Relaxed structures: AgCuAu2Sn2

Biaxial strain was applied to AgCuAu2Sn2 in the (010) plane. Positive strain is tensile. Indices refer to the conventional cell of the ordered crystal (Immm). On the tetragonal axes of the simpler crystal in which Cu and Ag aren't told apart, (010) is of the type {100}. The atoms and the rest of the lattice relaxed, so that the only stress is the imposed one.

AgCuAu2Sn2 (Immm), relaxed in vdW-DF-cx (SIESTA) (doubtful: it relaxed to a cell whose proportions differ from the given one's by over 8%):
{"group": "Immm", "cell": {"a": 3.803, "b": 4.251, "c": 14.18}, "sites": [["Ag", "2d", 0, 0.5, 0], ["Au", "4i", 0, 0, 0.1315], ["Cu", "2b", 0, 0.5, 0.5], ["Sn", "4i", 0, 0, 0.3308]]}

AgCuAu2Sn2 (Immm), -2% biaxial strain in the (010) plane, relaxed in PBE (VASP):
{"group": "Immm", "cell": {"a": 3.947, "b": 4.39, "c": 13.57}, "sites": [["Ag", "2d", 0, 0.5, 0], ["Au", "4i", 0, 0, 0.1345], ["Cu", "2b", 0, 0.5, 0.5], ["Sn", "4i", 0, 0, 0.3373]]}

AgCuAu2Sn2 (Immm), -2% biaxial strain in the (010) plane, relaxed in vdW-DF-cx (SIESTA) (doubtful: it relaxed to a cell whose proportions differ from the given one's by over 8%):
{"group": "Immm", "cell": {"a": 3.728, "b": 4.363, "c": 13.892}, "sites": [["Ag", "2d", 0, 0.5, 0], ["Au", "4i", 0, 0, 0.1326], ["Cu", "2b", 0, 0.5, 0.5], ["Sn", "4i", 0, 0, 0.3327]]}

AgCuAu2Sn2 (Immm), -1% biaxial strain in the (010) plane, relaxed in PBE (VASP):
{"group": "Immm", "cell": {"a": 3.987, "b": 4.332, "c": 13.708}, "sites": [["Ag", "2d", 0, 0.5, 0], ["Au", "4i", 0, 0, 0.1347], ["Cu", "2b", 0, 0.5, 0.5], ["Sn", "4i", 0, 0, 0.3369]]}

AgCuAu2Sn2 (Immm), -1% biaxial strain in the (010) plane, relaxed in vdW-DF-cx (SIESTA) (doubtful: it relaxed to a cell whose proportions differ from the given one's by over 8%):
{"group": "Immm", "cell": {"a": 3.766, "b": 4.304, "c": 14.033}, "sites": [["Ag", "2d", 0, 0.5, 0], ["Au", "4i", 0, 0, 0.1319], ["Cu", "2b", 0, 0.5, 0.5], ["Sn", "4i", 0, 0, 0.3316]]}

AgCuAu2Sn2 (Immm), +1% biaxial strain in the (010) plane, relaxed in PBE (VASP):
{"group": "Immm", "cell": {"a": 4.068, "b": 4.219, "c": 13.985}, "sites": [["Ag", "2d", 0, 0.5, 0], ["Au", "4i", 0, 0, 0.1351], ["Cu", "2b", 0, 0.5, 0.5], ["Sn", "4i", 0, 0, 0.3359]]}

AgCuAu2Sn2 (Immm), +1% biaxial strain in the (010) plane, relaxed in vdW-DF-cx (SIESTA) (doubtful: it relaxed to a cell whose proportions differ from the given one's by over 8%):
{"group": "Immm", "cell": {"a": 3.842, "b": 4.198, "c": 14.317}, "sites": [["Ag", "2d", 0, 0.5, 0], ["Au", "4i", 0, 0, 0.1311], ["Cu", "2b", 0, 0.5, 0.5], ["Sn", "4i", 0, 0, 0.33]]}

AgCuAu2Sn2 (Immm), +2% biaxial strain in the (010) plane, relaxed in PBE (VASP):
{"group": "Immm", "cell": {"a": 4.108, "b": 4.161, "c": 14.124}, "sites": [["Ag", "2d", 0, 0.5, 0], ["Au", "4i", 0, 0, 0.1353], ["Cu", "2b", 0, 0.5, 0.5], ["Sn", "4i", 0, 0, 0.3354]]}

AgCuAu2Sn2 (Immm), +2% biaxial strain in the (010) plane, relaxed in vdW-DF-cx (SIESTA) (doubtful: it relaxed to a cell whose proportions differ from the given one's by over 8%):
{"group": "Immm", "cell": {"a": 3.88, "b": 4.146, "c": 14.459}, "sites": [["Ag", "2d", 0, 0.5, 0], ["Au", "4i", 0, 0, 0.131], ["Cu", "2b", 0, 0.5, 0.5], ["Sn", "4i", 0, 0, 0.3294]]}

AgCuAu2Sn2 (Immm), +2% biaxial strain in the (010) plane, other dimensions held, relaxed in PBE (VASP):
{"group": "Immm", "cell": {"a": 4.108, "b": 4.277, "c": 14.124}, "sites": [["Ag", "2d", 0, 0.5, 0], ["Au", "4i", 0, 0, 0.1341], ["Cu", "2b", 0, 0.5, 0.5], ["Sn", "4i", 0, 0, 0.3356]]}

AgCuAu2Sn2 (Immm), +2% biaxial strain in the (010) plane, other dimensions held, relaxed in vdW-DF-cx (SIESTA) (doubtful: it relaxed to a cell whose proportions differ from the given one's by over 8%):
{"group": "Immm", "cell": {"a": 3.88, "b": 4.25, "c": 14.459}, "sites": [["Ag", "2d", 0, 0.5, 0], ["Au", "4i", 0, 0, 0.1302], ["Cu", "2b", 0, 0.5, 0.5], ["Sn", "4i", 0, 0, 0.3301]]}
